Relaxed structures: Zr2TiN3

The Ti and Zr atoms of Zr2TiN3 were arranged in different patterns on the sites that they share. All patterns used one cell of 12 atoms with 6 of these sites, and the atoms and the lattice relaxed.

Zr2TiN3 (C2/m), C2/m order with 44% unlike pairs, relaxed in PBE (Quantum ESPRESSO):
{"group": "C2/m", "cell": {"a": 16.503, "b": 3.179, "c": 5.502, "beta": 109.36}, "sites": [["N", "4i", 0.0863, 0, 0.9262], ["N", "4i", 0.0877, 0.5, 0.4141], ["N", "4i", 0.2477, 0.5, 0.2641], ["Ti", "4i", 0.1693, 0, 0.3391], ["Zr", "2b", 0, 0.5, 0], ["Zr", "2c", 0, 0, 0.5], ["Zr", "4i", 0.1683, 0.5, 0.8317]]}

Zr2TiN3 (C2/m), C2/m order with 50% unlike pairs, relaxed in PBE (Quantum ESPRESSO):
{"group": "C2/m", "cell": {"a": 16.528, "b": 3.181, "c": 5.516, "beta": 109.46}, "sites": [["N", "2b", 0, 0.5, 0], ["N", "2c", 0, 0, 0.5], ["N", "4i", 0.1615, 0, 0.3365], ["N", "4i", 0.1645, 0.5, 0.8225], ["Ti", "4i", 0.0832, 0.5, 0.4195], ["Zr", "4i", 0.0809, 0, 0.9101], ["Zr", "4i", 0.25, 0.5, 0.2536]]}

Zr2TiN3 (C2/m), relaxed in PBE (Quantum ESPRESSO):
{"group": "C2/m", "cell": {"a": 5.51, "b": 3.18, "c": 7.757, "beta": 90.03}, "sites": [["N", "2d", 0, 0.5, 0.5], ["N", "4i", 0.1666, 0, 0.1522], ["Ti", "2b", 0, 0.5, 0], ["Zr", "4i", 0.1666, 0, 0.6752]]}
